Relaxed structures: Pt4GeSi3

In Pt4GeSi3, every Pt atom was replaced by Co, Ni or Pd. Each began in the structure of Pt4GeSi3, and the atoms and the lattice relaxed within its symmetry.

Pt4GeSi3 (P21), relaxed in PBEsol (VASP):
{"group": "P2_1", "cell": {"a": 5.623, "b": 5.955, "c": 7.27, "beta": 90.04}, "sites": [["Ge", "2a", 0.4301, 0.4129, 0.1239], ["Pt", "2a", 0.2423, 0.8132, 0.1285], ["Pt", "2a", 0.2441, 0.1946, 0.866], ["Pt", "2a", 0.2463, 0.8025, 0.6207], ["Pt", "2a", 0.2486, 0.1892, 0.3823], ["Si", "2a", 0.0692, 0.5831, 0.375], ["Si", "2a", 0.0707, 0.5888, 0.8744], ["Si", "2a", 0.4312, 0.4157, 0.6252]]}

Pt4GeSi3 (P21), relaxed in optB88-vdW (SIESTA):
{"group": "P2_1", "cell": {"a": 5.794, "b": 6.061, "c": 7.389, "beta": 90.33}, "sites": [["Ge", "2a", 0.4327, 0.4118, 0.1183], ["Pt", "2a", 0.2323, 0.8116, 0.1161], ["Pt", "2a", 0.2447, 0.8001, 0.6076], ["Pt", "2a", 0.2487, 0.1902, 0.372], ["Pt", "2a", 0.2512, 0.1988, 0.8498], ["Si", "2a", 0.0663, 0.5819, 0.369], ["Si", "2a", 0.0714, 0.5889, 0.867], ["Si", "2a", 0.4357, 0.417, 0.6182]]}

Co4GeSi3 (P21), relaxed in r2SCAN (VASP):
{"group": "P2_1", "cell": {"a": 5.276, "b": 5.997, "c": 5.928, "beta": 90.01}, "sites": [["Co", "2a", 0.2394, 0.7019, 0.8658], ["Co", "2a", 0.2451, 0.6967, 0.3829], ["Co", "2a", 0.2477, 0.303, 0.1344], ["Co", "2a", 0.2514, 0.2969, 0.6167], ["Ge", "2a", 0.4418, 0.9376, 0.1243], ["Si", "2a", 0.0603, 0.0666, 0.8731], ["Si", "2a", 0.0605, 0.0562, 0.3772], ["Si", "2a", 0.437, 0.9411, 0.6245]]}

Co4GeSi3 (P21), relaxed in PBEsol (VASP):
{"group": "P2_1", "cell": {"a": 5.28, "b": 5.947, "c": 5.941, "beta": 90.0}, "sites": [["Co", "2a", 0.2381, 0.2995, 0.1356], ["Co", "2a", 0.2439, 0.3045, 0.6156], ["Co", "2a", 0.2487, 0.6955, 0.8639], ["Co", "2a", 0.2527, 0.7017, 0.3849], ["Ge", "2a", 0.4431, 0.0652, 0.8759], ["Si", "2a", 0.0591, 0.9305, 0.1266], ["Si", "2a", 0.0602, 0.9442, 0.6229], ["Si", "2a", 0.4378, 0.0589, 0.3755]]}

Co4GeSi3 (P21), relaxed in optB88-vdW (SIESTA):
{"group": "P2_1", "cell": {"a": 5.319, "b": 5.995, "c": 6.194, "beta": 90.0}, "sites": [["Co", "2a", 0.238, 0.2017, 0.8606], ["Co", "2a", 0.2434, 0.1961, 0.3881], ["Co", "2a", 0.2481, 0.8041, 0.1395], ["Co", "2a", 0.2528, 0.7973, 0.6116], ["Ge", "2a", 0.4443, 0.4283, 0.1238], ["Si", "2a", 0.0589, 0.5757, 0.8731], ["Si", "2a", 0.0613, 0.5567, 0.3769], ["Si", "2a", 0.437, 0.4401, 0.6245]]}

Ni4GeSi3 (P21), relaxed in r2SCAN (VASP):
{"group": "P2_1", "cell": {"a": 5.125, "b": 5.628, "c": 6.792, "beta": 90.01}, "sites": [["Ge", "2a", 0.4343, 0.0873, 0.8752], ["Ni", "2a", 0.234, 0.3063, 0.1311], ["Ni", "2a", 0.2409, 0.3135, 0.6194], ["Ni", "2a", 0.2512, 0.6877, 0.8694], ["Ni", "2a", 0.2544, 0.6932, 0.3802], ["Si", "2a", 0.067, 0.9107, 0.1269], ["Si", "2a", 0.0686, 0.9185, 0.6231], ["Si", "2a", 0.4294, 0.0828, 0.3754]]}

Ni4GeSi3 (P21), relaxed in optB88-vdW (SIESTA):
{"group": "P2_1", "cell": {"a": 5.223, "b": 5.713, "c": 6.884, "beta": 90.02}, "sites": [["Ge", "2a", 0.4359, 0.088, 0.8754], ["Ni", "2a", 0.2335, 0.3062, 0.132], ["Ni", "2a", 0.2409, 0.3136, 0.6188], ["Ni", "2a", 0.25, 0.6874, 0.8688], ["Ni", "2a", 0.2534, 0.6939, 0.3808], ["Si", "2a", 0.0655, 0.9091, 0.1268], ["Si", "2a", 0.0674, 0.9179, 0.623], ["Si", "2a", 0.4312, 0.084, 0.3754]]}

Pd4GeSi3 (P21), relaxed in PBEsol (VASP):
{"group": "P2_1", "cell": {"a": 5.661, "b": 6.193, "c": 6.782, "beta": 90.0}, "sites": [["Ge", "2a", 0.429, 0.4261, 0.1235], ["Pd", "2a", 0.2367, 0.1918, 0.8625], ["Pd", "2a", 0.2422, 0.1882, 0.387], ["Pd", "2a", 0.2478, 0.8149, 0.1301], ["Pd", "2a", 0.2517, 0.8034, 0.6206], ["Si", "2a", 0.0676, 0.5767, 0.8746], ["Si", "2a", 0.073, 0.5673, 0.3755], ["Si", "2a", 0.4312, 0.4316, 0.6259]]}

Pd4GeSi3 (P21), relaxed in optB88-vdW (SIESTA):
{"group": "P2_1", "cell": {"a": 5.811, "b": 6.335, "c": 6.88, "beta": 90.02}, "sites": [["Ge", "2a", 0.4319, 0.427, 0.1235], ["Pd", "2a", 0.2373, 0.1929, 0.8619], ["Pd", "2a", 0.244, 0.1888, 0.3875], ["Pd", "2a", 0.2445, 0.8145, 0.1311], ["Pd", "2a", 0.2492, 0.8017, 0.6198], ["Si", "2a", 0.0655, 0.5772, 0.8747], ["Si", "2a", 0.0702, 0.5667, 0.3756], ["Si", "2a", 0.4338, 0.4313, 0.6261]]}

Co4GeSi3 (P21), held on the lattice of Pt4GeSi3, relaxed in r2SCAN (VASP):
{"group": "P2_1", "cell": {"a": 5.67, "b": 5.981, "c": 7.301, "beta": 90.34}, "sites": [["Co", "2a", 0.2101, 0.7853, 0.1429], ["Co", "2a", 0.2422, 0.7836, 0.6108], ["Co", "2a", 0.2521, 0.2101, 0.3964], ["Co", "2a", 0.27, 0.2229, 0.8469], ["Ge", "2a", 0.4351, 0.4134, 0.1281], ["Si", "2a", 0.0416, 0.5762, 0.3783], ["Si", "2a", 0.0754, 0.5827, 0.8696], ["Si", "2a", 0.4571, 0.4257, 0.6199]]}

Co4GeSi3 (P21), held on the lattice of Pt4GeSi3, relaxed in PBEsol (VASP):
{"group": "P2_1", "cell": {"a": 5.623, "b": 5.955, "c": 7.27, "beta": 90.04}, "sites": [["Co", "2a", 0.2279, 0.7895, 0.1369], ["Co", "2a", 0.2439, 0.7837, 0.6144], ["Co", "2a", 0.2477, 0.2071, 0.3922], ["Co", "2a", 0.252, 0.2214, 0.8538], ["Ge", "2a", 0.4507, 0.4097, 0.1262], ["Si", "2a", 0.046, 0.5782, 0.3771], ["Si", "2a", 0.0543, 0.5894, 0.8725], ["Si", "2a", 0.4563, 0.421, 0.6206]]}

Co4GeSi3 (P21), held on the lattice of Pt4GeSi3, relaxed in optB88-vdW (SIESTA):
{"group": "P2_1", "cell": {"a": 5.796, "b": 6.063, "c": 7.382, "beta": 90.33}, "sites": [["Co", "2a", 0.2109, 0.7884, 0.1401], ["Co", "2a", 0.237, 0.78, 0.6127], ["Co", "2a", 0.2522, 0.2092, 0.3974], ["Co", "2a", 0.2638, 0.2263, 0.8465], ["Ge", "2a", 0.4525, 0.4087, 0.1263], ["Si", "2a", 0.0368, 0.5794, 0.3766], ["Si", "2a", 0.0572, 0.5899, 0.8732], ["Si", "2a", 0.4693, 0.4182, 0.6197]]}
